Relaxed structures from a DFT study of Y on Ge's site in GeO2 (P42/mnm)

They can include metastable forms and reference structures, such as a clean host or a free molecule. Learned potentials proposed many of the starting structures, and made any amorphous part.

A periodic cell (Ge31O64Y, charge -1), relaxed in r2SCAN:
96
Lattice="0 8.8233 -5.7402 8.8233 0 -5.7402 -8.8233 0 -5.7402" pbc="T T T"
O 0.895 7.921 -15.62
Ge 4.406 8.822 -14.35
O -1.362 7.447 -14.336
Ge 0.012 8.807 -14.287
O 0.849 3.541 -12.927
O -0.867 5.257 -12.9
Ge -2.209 6.616 -12.911
Ge 2.212 6.604 -12.911
O 0.863 7.949 -12.873
O -3.557 7.962 -12.91
O 5.27 7.958 -12.926
O -1.318 3.003 -11.479
O 3.098 3.116 -11.48
Ge 0.004 4.393 -11.48
Ge 4.401 4.407 -11.48
O 1.356 5.736 -11.48
O 5.697 5.705 -11.479
O -3.075 5.759 -11.48
O -5.778 7.48 -11.48
O -1.354 7.468 -11.48
O 3.076 7.464 -11.48
Ge -4.429 8.819 -11.48
Ge 4.427 8.811 -11.48
O -3.574 3.557 -10.066
O -0.867 5.258 -10.059
O 0.862 7.948 -10.087
Ge -2.239 2.237 -9.997
Ge 2.245 2.234 -10.033
O 0.85 3.542 -10.033
O 5.252 3.553 -10.04
O -5.284 5.281 -10.045
O 3.547 5.27 -10.036
Ge -6.643 6.636 -10.024
Ge -2.209 6.616 -10.049
Ge 2.212 6.604 -10.049
Ge 6.576 6.562 -10.032
O -3.558 7.962 -10.049
O 5.27 7.959 -10.033
O -0.947 0.973 -9.724
Ge 0.013 8.807 -8.672
O 1.38 1.348 -8.589
O -3.145 1.398 -8.577
O 5.681 1.396 -8.642
O -5.752 3.077 -8.628
O 3.072 3.077 -8.592
O -1.416 3.153 -8.574
O 7.405 3.155 -8.646
Ge -4.424 4.413 -8.611
Ge -0.005 4.411 -8.608
Ge 4.4 4.412 -8.608
Ge 8.817 4.412 -8.611
O -7.46 5.719 -8.587
O -3.082 5.738 -8.63
O 1.364 5.719 -8.633
O 5.741 5.737 -8.59
O -1.364 7.448 -8.623
O -5.728 7.456 -8.586
O 3.095 7.456 -8.634
Ge 4.406 8.822 -8.609
O 0.895 7.92 -7.339
O -5.272 0.853 -7.18
O 3.571 0.868 -7.158
Ge -6.578 2.234 -7.187
Ge -2.219 2.212 -7.166
Ge 2.203 2.204 -7.168
Ge 6.585 2.237 -7.222
O 0.85 3.547 -7.17
O -3.57 3.554 -7.179
O 5.249 3.557 -7.153
O -5.276 5.27 -7.184
O -0.857 5.269 -7.18
O 3.539 5.281 -7.175
Ge -2.248 6.561 -7.187
Ge 2.181 6.636 -7.195
O -0.866 0.863 -7.133
Ge -0.009 0.004 -5.739
Y 8.652 0.148 -5.74
O 1.355 1.342 -5.74
O 5.84 1.294 -5.74
O -3.085 1.353 -5.74
O -7.332 1.455 -5.74
O -1.365 3.082 -5.74
O 3.054 3.076 -5.74
Ge -0.002 4.422 -5.74
Ge 4.382 4.438 -5.74
O 1.338 5.77 -5.739
O -1.472 7.317 -5.74
O -5.271 0.854 -4.299
O -0.866 0.863 -4.346
O 3.572 0.868 -4.322
Ge -2.219 2.212 -4.314
Ge 2.204 2.204 -4.312
O 0.85 3.546 -4.309
O -0.857 5.269 -4.3
O 1.383 1.347 -2.891
O -0.941 0.979 -1.755

A periodic cell (Ge31O64Y, charge +1), relaxed in r2SCAN:
96
Lattice="0 8.8233 -5.7402 8.8233 0 -5.7402 -8.8233 0 -5.7402" pbc="T T T"
O 1.077 8.313 -15.821
O 1.31 5.851 -14.41
O -1.289 7.45 -14.393
O 0.871 3.487 -12.938
O -0.826 5.255 -12.916
Ge -2.169 6.632 -12.928
Ge 2.2 6.624 -12.932
O 5.312 7.94 -12.912
O -3.524 7.987 -12.928
O 0.859 7.975 -12.913
O 2.924 2.919 -11.472
O -1.308 3.017 -11.487
Ge 0.022 4.388 -11.481
Ge 4.344 4.373 -11.481
Ge -4.417 4.47 -11.506
O 1.35 5.734 -11.503
O 5.653 5.675 -11.493
O -3.042 5.768 -11.5
O -5.709 7.47 -11.503
O -1.32 7.465 -11.492
O 3.08 7.45 -11.498
Ge -4.383 8.82 -11.465
Ge 4.438 8.793 -11.483
O 1.462 0.698 -10.896
O 5.179 3.515 -10.058
O -3.564 3.575 -10.087
O -0.841 5.244 -10.059
O 3.493 5.222 -10.057
O -5.251 5.275 -10.052
Ge -6.514 6.613 -10.074
Ge -2.173 6.615 -10.059
Ge 2.203 6.603 -10.064
O 0.874 7.948 -10.094
Ge -2.259 2.281 -9.988
O 0.844 3.454 -10.045
Ge 6.55 6.509 -10.043
O -3.523 7.947 -10.043
O 5.296 7.95 -10.041
Ge 2.243 2.138 -9.913
O -0.932 1.049 -9.704
O -5.713 3.092 -8.696
O 7.358 3.234 -8.682
Ge 0.028 8.804 -8.684
O -3.157 1.408 -8.576
O 5.743 1.385 -8.627
O 3.067 3.074 -8.566
O -1.445 3.179 -8.554
Ge -4.394 4.42 -8.62
Ge 0.011 4.39 -8.608
Ge 4.379 4.419 -8.613
O -3.073 5.725 -8.638
O 1.348 5.737 -8.638
O 5.742 5.743 -8.588
O -5.716 7.468 -8.605
O -1.357 7.456 -8.608
O 3.086 7.463 -8.646
Ge -4.351 8.82 -8.591
Ge 4.413 8.814 -8.618
Ge -0.038 0.087 -8.505
O 1.37 1.36 -8.473
Ge -6.507 2.26 -7.326
O 0.859 7.986 -7.28
O -5.317 0.834 -7.155
Ge -2.235 2.226 -7.155
Ge 6.593 2.308 -7.249
O -3.645 3.514 -7.162
O 0.873 3.566 -7.152
O 5.237 3.566 -7.165
O -5.349 5.205 -7.197
O -0.845 5.253 -7.191
O 3.524 5.293 -7.185
Ge -2.245 6.501 -7.193
Ge 2.149 6.678 -7.206
O -0.897 0.881 -7.101
O 3.614 0.869 -7.149
Ge 2.239 2.223 -7.123
Y 8.271 0.197 -5.82
O 5.924 1.261 -5.758
Ge 0.002 0.009 -5.738
O 1.371 1.34 -5.735
O -3.082 1.356 -5.738
O -1.377 3.098 -5.741
O 3.082 3.094 -5.734
Ge 0.001 4.431 -5.742
O 1.327 5.837 -5.722
O -1.428 7.193 -5.734
O -0.847 0.871 -4.353
O -5.173 0.876 -4.251
O 3.605 0.87 -4.338
Ge -2.211 2.217 -4.321
Ge 2.226 2.204 -4.349
O 0.872 3.558 -4.31
O -0.862 5.257 -4.312
O 1.444 1.325 -2.919
Ge -0.006 4.418 -2.896
O -0.809 1.168 -1.844

A periodic cell (Ge31O64Y, charge -1), relaxed in HSE06:
96
Lattice="0 8.8233 -5.7402 8.8233 0 -5.7402 -8.8233 0 -5.7402" pbc="T T T"
O 0.894 7.921 -15.597
O -1.375 7.439 -14.334
Ge 0.007 8.81 -14.284
O 0.849 3.551 -12.925
O -0.865 5.252 -12.902
Ge -2.211 6.617 -12.91
Ge 2.213 6.604 -12.91
O -3.568 7.965 -12.909
O 0.855 7.959 -12.872
O 5.261 7.962 -12.924
O -1.315 2.995 -11.48
O 3.11 3.125 -11.48
Ge 0.002 4.397 -11.48
Ge 4.404 4.409 -11.48
O 1.358 5.745 -11.48
O 5.693 5.699 -11.48
O -3.073 5.762 -11.48
O -5.797 7.488 -11.48
O -1.362 7.463 -11.48
O 3.068 7.462 -11.48
Ge -4.431 8.819 -11.48
Ge 4.421 8.813 -11.48
O -3.569 3.557 -10.062
O -0.866 5.252 -10.058
O -3.568 7.965 -10.05
O 0.855 7.959 -10.087
Ge -2.229 2.225 -9.998
Ge 2.251 2.243 -10.038
O 0.849 3.552 -10.035
O 5.251 3.559 -10.037
O -5.279 5.274 -10.048
O 3.55 5.268 -10.034
Ge -6.646 6.64 -10.018
Ge -2.211 6.617 -10.05
Ge 2.213 6.604 -10.049
Ge 6.57 6.561 -10.037
O 5.262 7.963 -10.036
O -0.94 0.949 -9.745
Ge 0.008 8.81 -8.676
Ge 4.406 -0.001 -8.609
O -3.132 1.394 -8.577
O 1.383 1.363 -8.592
O 5.692 1.393 -8.642
O -5.753 3.075 -8.625
O -1.407 3.133 -8.576
O 3.07 3.075 -8.595
O 7.416 3.133 -8.644
Ge -4.423 4.414 -8.611
Ge -0.007 4.412 -8.61
Ge 4.4 4.414 -8.609
Ge 8.817 4.412 -8.61
O -7.457 5.723 -8.585
O -3.079 5.742 -8.625
O 1.366 5.723 -8.635
O 5.744 5.742 -8.594
O -1.375 7.44 -8.626
O -5.732 7.453 -8.584
O 3.091 7.453 -8.635
O 0.893 7.921 -7.363
O -5.267 0.853 -7.18
O 3.571 0.863 -7.161
Ge -6.572 2.243 -7.182
Ge -2.222 2.215 -7.166
Ge 2.201 2.205 -7.169
Ge 6.594 2.225 -7.221
O -3.572 3.56 -7.183
O 0.849 3.559 -7.169
O 5.254 3.557 -7.158
O -5.273 5.268 -7.186
O -0.857 5.264 -7.18
O 3.545 5.274 -7.171
Ge -2.253 6.561 -7.182
Ge 2.177 6.64 -7.201
O -0.861 0.858 -7.13
Ge -0.01 0.004 -5.74
Y 8.698 0.111 -5.739
O 5.835 1.299 -5.74
O -3.079 1.359 -5.739
O 1.357 1.353 -5.74
O -7.328 1.472 -5.74
O -1.369 3.075 -5.74
O 3.051 3.07 -5.739
Ge -0.003 4.424 -5.74
Ge 4.387 4.431 -5.74
O 1.33 5.789 -5.739
O -1.486 7.319 -5.74
O -5.267 0.853 -4.299
O -0.861 0.858 -4.349
O 3.572 0.863 -4.319
Ge -2.222 2.215 -4.313
Ge 2.201 2.205 -4.31
O 0.849 3.559 -4.31
O -0.857 5.264 -4.3
Ge 4.406 -0.001 -2.87
O 1.383 1.363 -2.888
O -0.939 0.95 -1.734

A periodic cell (Ge31O64Y, net moment 1 μB), relaxed in HSE06:
96
Lattice="0 8.8233 -5.7402 8.8233 0 -5.7402 -8.8233 0 -5.7402" pbc="T T T"
O 0.908 7.914 -15.586
O -1.325 7.443 -14.35
O 0.865 3.552 -12.934
O -0.854 5.246 -12.909
Ge -2.195 6.611 -12.911
Ge 2.211 6.613 -12.918
O -3.548 7.965 -12.914
O 0.846 7.978 -12.88
O 5.272 7.96 -12.934
O -1.288 2.966 -11.486
Ge 0.017 4.394 -11.486
Ge 4.401 4.423 -11.481
O -3.063 5.755 -11.485
O 1.361 5.753 -11.491
O -5.792 7.484 -11.47
O -1.35 7.457 -11.482
O 3.071 7.462 -11.491
Ge 4.429 8.807 -11.486
O -3.554 3.555 -10.069
O -5.24 5.24 -10.054
O -0.858 5.238 -10.065
Ge -2.199 6.606 -10.052
Ge 2.218 6.605 -10.054
O -3.56 7.96 -10.053
O 0.868 7.956 -10.084
Ge -2.237 2.237 -9.995
Ge 2.267 2.25 -10.047
O 0.862 3.547 -10.039
O 5.251 3.573 -10.042
O 3.549 5.274 -10.038
Ge -6.532 6.532 -10.044
Ge 6.574 6.557 -10.048
O 5.277 7.962 -10.038
O -0.949 0.948 -9.724
O 5.684 1.409 -8.651
O 7.416 3.138 -8.651
Ge 0.022 8.801 -8.679
O 1.38 1.325 -8.61
O -3.13 1.401 -8.573
O -5.735 3.069 -8.628
O -1.401 3.13 -8.574
O 3.07 3.066 -8.597
Ge -4.396 4.397 -8.602
Ge 0.004 4.41 -8.613
Ge 4.4 4.424 -8.616
O -3.07 5.736 -8.628
O 1.367 5.732 -8.634
O -7.466 5.754 -8.618
O 5.758 5.754 -8.597
O -1.358 7.43 -8.631
O -5.753 7.465 -8.618
O 3.092 7.456 -8.634
Ge 4.413 8.82 -8.613
Ge -0.057 0.058 -8.472
O 0.884 7.94 -7.328
O -5.259 0.843 -7.179
O 3.576 0.854 -7.169
Ge -6.56 2.231 -7.188
Ge -2.235 2.235 -7.159
Ge 2.212 2.195 -7.171
Ge 6.586 2.236 -7.233
O 0.858 3.548 -7.174
O -3.567 3.567 -7.173
O 5.265 3.56 -7.172
O -5.274 5.274 -7.202
O -0.843 5.259 -7.179
O 3.549 5.274 -7.173
Ge -2.23 6.561 -7.188
Ge 2.169 6.654 -7.206
O -0.881 0.881 -7.088
Y 8.614 0.21 -5.776
Ge 4.412 4.412 -5.762
Ge -4.41 0.002 -5.741
Ge -0.002 0.002 -5.718
O 5.856 1.289 -5.745
O -7.315 1.446 -5.731
O -3.082 1.369 -5.737
O 1.366 1.35 -5.742
O -5.713 3.123 -5.749
O -1.369 3.081 -5.737
O 3.068 3.062 -5.745
Ge -0.002 4.41 -5.741
O -3.123 5.714 -5.749
O 1.339 5.792 -5.729
O -1.445 7.316 -5.732
O -5.262 0.85 -4.304
O -0.855 0.855 -4.346
O 3.584 0.857 -4.325
Ge -2.218 2.218 -4.317
Ge 2.216 2.199 -4.312
O 0.864 3.56 -4.313
O -0.851 5.262 -4.304
Ge -4.399 0.009 -2.878
O 1.392 1.359 -2.89
Ge -0.009 4.399 -2.878
O -0.961 0.957 -1.784

A periodic cell (Ge31O64Y, charge +1), relaxed in HSE06:
96
Lattice="0 8.8233 -5.7402 8.8233 0 -5.7402 -8.8233 0 -5.7402" pbc="T T T"
O 1.084 8.344 -15.785
O 1.327 5.846 -14.412
O -1.304 7.453 -14.385
O 0.874 3.495 -12.943
O -0.821 5.247 -12.924
Ge -2.169 6.634 -12.932
Ge 2.198 6.626 -12.938
O 5.296 7.941 -12.918
O -3.541 7.986 -12.927
O 0.849 7.989 -12.915
O 2.906 2.897 -11.472
O -1.299 3.006 -11.494
Ge 0.024 4.385 -11.484
Ge 4.361 4.393 -11.479
Ge -4.398 4.459 -11.514
O 1.348 5.741 -11.506
O -3.033 5.768 -11.503
O 3.068 7.447 -11.5
O -5.724 7.478 -11.498
O -1.327 7.46 -11.496
Ge 4.431 8.795 -11.485
O 1.451 0.683 -10.839
O 5.176 3.524 -10.058
O -3.555 3.576 -10.085
O -0.838 5.236 -10.061
O 3.495 5.218 -10.06
O -5.231 5.268 -10.061
Ge -6.492 6.592 -10.072
Ge -2.172 6.618 -10.064
Ge 2.201 6.6 -10.067
O 0.87 7.958 -10.094
Ge -2.254 2.274 -9.988
O 0.843 3.463 -10.041
Ge 6.547 6.515 -10.046
O -3.529 7.948 -10.048
O 5.28 7.949 -10.043
Ge 2.244 2.138 -9.907
O -0.945 1.029 -9.708
O -5.707 3.099 -8.7
O 7.381 3.201 -8.683
Ge 0.024 8.803 -8.686
O -3.152 1.408 -8.572
O 5.743 1.392 -8.633
O 3.067 3.068 -8.565
O -1.441 3.164 -8.552
Ge -4.386 4.423 -8.617
Ge 0.009 4.393 -8.608
Ge 4.377 4.418 -8.615
O -3.069 5.723 -8.633
O 1.354 5.74 -8.638
O 5.75 5.746 -8.598
O -1.366 7.44 -8.618
O -5.715 7.455 -8.609
O 3.082 7.454 -8.647
Ge -4.351 8.822 -8.593
Ge 4.411 8.813 -8.619
Ge -0.046 0.106 -8.497
O 1.365 1.387 -8.46
Ge -6.492 2.281 -7.333
Ge 6.601 2.294 -7.252
O 0.859 7.991 -7.302
O -5.318 0.837 -7.163
Ge -2.242 2.229 -7.155
O -3.651 3.517 -7.159
O 5.252 3.566 -7.172
O -5.34 5.204 -7.195
O -0.847 5.256 -7.189
O 3.542 5.283 -7.184
Ge -2.25 6.506 -7.194
Ge 2.143 6.687 -7.21
O -0.891 0.883 -7.095
O 3.615 0.862 -7.149
Ge 2.236 2.23 -7.118
O 0.868 3.584 -7.147
Y 8.306 0.177 -5.811
O 5.93 1.265 -5.756
O -3.166 5.671 -5.753
Ge -4.388 -0.001 -5.727
Ge 0.002 0.006 -5.735
O -3.081 1.358 -5.739
O 1.375 1.353 -5.732
O -1.389 3.092 -5.741
O 3.084 3.086 -5.733
Ge -0.002 4.435 -5.743
O 1.331 5.855 -5.723
O -1.461 7.212 -5.737
O -0.841 0.861 -4.357
Ge 2.221 2.204 -4.35
O 3.602 0.862 -4.336
Ge -2.213 2.216 -4.323
O 0.871 3.576 -4.319
O -0.86 5.259 -4.313
O -5.166 0.875 -4.246
O 1.438 1.361 -2.914
Ge -0.007 4.416 -2.899
O -0.843 1.108 -1.835

A periodic cell (Ge31O64Y, charge +1), relaxed in DD-RSH-CAM:
96
Lattice="0 8.8233 -5.7402 8.8233 0 -5.7402 -8.8233 0 -5.7402" pbc="T T T"
O 1.086 8.359 -15.753
O -1.316 7.455 -14.379
O 0.877 3.505 -12.947
O -0.818 5.243 -12.928
Ge -2.171 6.635 -12.933
Ge 2.198 6.625 -12.939
O 5.286 7.941 -12.921
O -3.551 7.987 -12.927
O 0.844 7.998 -12.915
O -1.299 3.007 -11.497
Ge 0.024 4.385 -11.486
Ge 4.373 4.404 -11.479
Ge -4.388 4.452 -11.517
O 1.349 5.746 -11.507
O -3.029 5.769 -11.505
O 3.061 7.445 -11.502
O -5.734 7.483 -11.496
O -1.333 7.456 -11.498
Ge 4.429 8.794 -11.486
O 1.443 0.684 -10.802
O 5.177 3.531 -10.058
O -3.55 3.576 -10.083
O -0.835 5.233 -10.061
O 3.5 5.216 -10.062
O -5.22 5.264 -10.066
Ge -6.479 6.58 -10.072
Ge -2.174 6.619 -10.067
Ge 2.201 6.599 -10.069
O -3.534 7.951 -10.05
O 0.866 7.964 -10.096
Ge -2.249 2.269 -9.988
O 0.843 3.471 -10.038
Ge 6.543 6.518 -10.045
O 5.268 7.949 -10.044
Ge 2.245 2.138 -9.9
O -0.952 1.017 -9.712
O -5.704 3.103 -8.703
O 7.395 3.179 -8.683
O -7.483 5.843 -8.672
Ge 0.019 8.803 -8.692
O -3.146 1.409 -8.571
O 5.743 1.396 -8.638
O 3.069 3.065 -8.563
O -1.435 3.152 -8.553
Ge -4.382 4.422 -8.618
Ge 0.008 4.396 -8.609
Ge 4.378 4.416 -8.615
O -3.068 5.723 -8.631
O 1.358 5.743 -8.639
O 5.753 5.747 -8.601
O -5.715 7.447 -8.611
O -1.373 7.431 -8.624
O 3.079 7.45 -8.648
Ge 4.41 8.814 -8.62
Ge -0.048 0.118 -8.49
O 1.363 1.403 -8.452
Ge -6.485 2.292 -7.339
Ge 6.605 2.286 -7.252
O 0.863 7.99 -7.322
O -5.312 0.842 -7.17
Ge -2.246 2.23 -7.155
O -3.651 3.522 -7.159
O 5.259 3.567 -7.177
O -5.33 5.203 -7.194
O -0.85 5.253 -7.188
O 3.552 5.276 -7.184
Ge -2.255 6.507 -7.196
Ge 2.145 6.689 -7.213
O -0.888 0.883 -7.091
O 3.614 0.856 -7.149
Ge 2.233 2.234 -7.116
O 0.865 3.594 -7.145
Y 8.326 0.156 -5.808
O 5.926 1.274 -5.756
O -3.162 5.67 -5.753
Ge -4.39 0.002 -5.728
Ge 0.001 0.004 -5.735
O -3.08 1.361 -5.739
O 1.377 1.362 -5.73
O -5.927 2.883 -5.732
O -1.394 3.087 -5.74
O 3.084 3.082 -5.733
Ge -0.005 4.436 -5.744
O 1.337 5.862 -5.724
O -1.485 7.215 -5.739
O -0.839 0.855 -4.359
Ge 2.221 2.206 -4.351
O 3.601 0.856 -4.335
Ge -2.216 2.216 -4.324
O 0.869 3.585 -4.322
O -0.86 5.258 -4.313
O -5.167 0.87 -4.244
Ge -4.352 0 -2.854
O 1.436 1.38 -2.913
Ge -0.008 4.415 -2.901
O -0.862 1.076 -1.829

A periodic cell (Ge31O64Y, charge -1), relaxed in DD-RSH-CAM:
96
Lattice="0 8.8233 -5.7402 8.8233 0 -5.7402 -8.8233 0 -5.7402" pbc="T T T"
O 0.902 7.914 -15.565
O -1.385 7.438 -14.329
Ge 0 8.818 -14.278
O 0.85 3.563 -12.925
O -0.864 5.248 -12.903
Ge -2.213 6.617 -12.91
Ge 2.215 6.602 -12.908
O -3.579 7.967 -12.906
O 0.849 7.966 -12.871
O 5.252 7.965 -12.925
O -1.322 3 -11.48
O 3.114 3.124 -11.48
Ge -0.001 4.395 -11.48
Ge 4.405 4.411 -11.48
O 5.694 5.7 -11.48
O -3.069 5.763 -11.48
O 1.357 5.751 -11.48
O -5.812 7.495 -11.48
O -1.37 7.459 -11.48
O 3.064 7.46 -11.48
Ge 4.421 8.817 -11.48
O -3.567 3.559 -10.057
O -0.864 5.248 -10.056
O -5.272 5.266 -10.051
Ge -2.213 6.617 -10.05
Ge 2.215 6.602 -10.052
O -3.579 7.967 -10.053
O 0.849 7.966 -10.088
Ge -2.222 2.216 -10.003
Ge 2.252 2.252 -10.034
O 0.85 3.563 -10.034
O 5.251 3.564 -10.033
O 3.553 5.265 -10.032
Ge -6.64 6.633 -10.013
Ge 6.564 6.564 -10.034
O 5.252 7.965 -10.034
O -0.936 0.932 -9.767
Ge 0 8.818 -8.682
Ge 4.405 0 -8.609
O -3.12 1.39 -8.577
O 1.38 1.377 -8.588
O 5.703 1.39 -8.642
O -5.754 3.075 -8.625
O -1.398 3.115 -8.577
O 3.07 3.075 -8.595
O 7.426 3.114 -8.642
Ge -4.421 4.414 -8.613
Ge -0.007 4.412 -8.61
Ge 4.402 4.414 -8.607
Ge 8.816 4.412 -8.609
O -7.451 5.724 -8.583
O -3.081 5.746 -8.624
O 1.373 5.724 -8.636
O 5.742 5.746 -8.595
O -5.732 7.446 -8.583
O -1.385 7.438 -8.63
O 3.091 7.445 -8.636
O 0.902 7.914 -7.394
O -5.266 0.855 -7.182
O 3.57 0.858 -7.163
Ge -2.227 2.22 -7.165
Ge 2.2 2.207 -7.169
Ge 6.601 2.216 -7.216
Ge -6.572 2.252 -7.185
O -3.572 3.563 -7.186
O 0.849 3.571 -7.166
O 5.257 3.559 -7.162
O -5.271 5.265 -7.187
O -0.861 5.26 -7.182
O 3.552 5.266 -7.168
Ge -2.259 6.564 -7.185
Ge 2.184 6.633 -7.206
O -0.861 0.855 -7.129
Ge -4.434 -0.001 -5.74
Ge -0.01 0.004 -5.74
Y 8.753 0.062 -5.74
O 5.819 1.315 -5.739
O -3.078 1.364 -5.74
O 1.359 1.362 -5.74
O -7.326 1.493 -5.74
O -1.372 3.072 -5.74
O 3.053 3.064 -5.74
Ge -0.006 4.427 -5.74
Ge 4.396 4.422 -5.739
O 1.322 5.805 -5.739
O -1.502 7.321 -5.739
O -0.861 0.855 -4.35
O -5.266 0.855 -4.298
O 3.57 0.858 -4.316
Ge -2.227 2.22 -4.314
Ge 2.2 2.207 -4.311
O 0.849 3.571 -4.313
O -0.861 5.26 -4.298
Ge 4.405 0 -2.87
O 1.38 1.378 -2.891
O -0.937 0.931 -1.712

A periodic cell (Ge31O64Y, net moment 1 μB), relaxed in DD-RSH-CAM:
96
Lattice="0 8.8233 -5.7402 8.8233 0 -5.7402 -8.8233 0 -5.7402" pbc="T T T"
O 0.909 7.914 -15.571
O -1.336 7.448 -14.347
O 0.863 3.559 -12.934
O -0.85 5.247 -12.912
Ge -2.195 6.614 -12.911
Ge 2.213 6.61 -12.921
O -3.555 7.969 -12.913
O 0.838 7.985 -12.879
O 5.264 7.961 -12.934
O -1.297 2.971 -11.486
Ge 0.015 4.395 -11.487
Ge 4.4 4.424 -11.479
O -3.058 5.755 -11.486
O 1.361 5.757 -11.493
O -5.796 7.479 -11.47
O -1.355 7.454 -11.481
O 3.066 7.462 -11.493
Ge 4.428 8.809 -11.487
O -3.554 3.554 -10.067
O -5.231 5.231 -10.056
O -0.854 5.238 -10.064
Ge -2.2 6.607 -10.054
Ge 2.22 6.603 -10.056
O -3.567 7.962 -10.055
O 0.864 7.96 -10.083
Ge -2.236 2.235 -9.996
Ge 2.264 2.255 -10.048
O 0.86 3.556 -10.038
O 5.248 3.576 -10.037
O 3.552 5.271 -10.037
Ge -6.514 6.514 -10.044
Ge 6.569 6.56 -10.048
O 5.268 7.964 -10.038
O -0.944 0.943 -9.734
O 5.693 1.405 -8.651
O 7.42 3.129 -8.651
Ge 0.018 8.805 -8.681
O 1.375 1.336 -8.607
O -3.121 1.399 -8.572
O -5.736 3.068 -8.627
O -1.399 3.121 -8.573
O 3.065 3.062 -8.598
Ge -4.393 4.394 -8.601
Ge 0.003 4.411 -8.612
Ge 4.4 4.423 -8.616
O -3.068 5.737 -8.627
O 1.372 5.734 -8.635
O -7.453 5.75 -8.619
O 5.761 5.758 -8.598
O -1.367 7.427 -8.633
O -5.75 7.453 -8.619
O 3.089 7.452 -8.635
Ge 4.412 8.82 -8.612
Ge -0.07 0.071 -8.46
O 0.886 7.937 -7.343
O -5.258 0.843 -7.179
O 3.576 0.85 -7.172
Ge -6.562 2.236 -7.188
Ge -2.241 2.241 -7.156
Ge 2.209 2.195 -7.171
Ge 6.591 2.232 -7.233
O -3.568 3.569 -7.174
O 0.855 3.555 -7.173
O 5.266 3.558 -7.175
O -5.268 5.268 -7.202
O -0.843 5.258 -7.179
O 3.558 5.265 -7.174
Ge -2.236 6.562 -7.188
Ge 2.172 6.651 -7.208
O -0.884 0.884 -7.083
Y 8.634 0.19 -5.785
Ge 4.42 4.403 -5.765
Ge -4.412 0.002 -5.741
Ge 0 0 -5.718
O 5.851 1.298 -5.745
O -3.081 1.375 -5.734
O 1.369 1.355 -5.74
O -7.318 1.459 -5.733
O -5.71 3.122 -5.749
O -1.374 3.081 -5.734
O 3.069 3.058 -5.746
Ge -0.002 4.412 -5.742
O -3.122 5.711 -5.749
O 1.345 5.796 -5.729
O -1.459 7.318 -5.733
O -5.264 0.847 -4.303
O -0.85 0.85 -4.347
O 3.585 0.854 -4.323
Ge -2.221 2.221 -4.315
Ge 2.216 2.2 -4.313
O 0.861 3.567 -4.315
O -0.847 5.263 -4.303
Ge -4.401 0.006 -2.878
O 1.395 1.368 -2.892
Ge -0.006 4.401 -2.878
O -0.953 0.951 -1.772
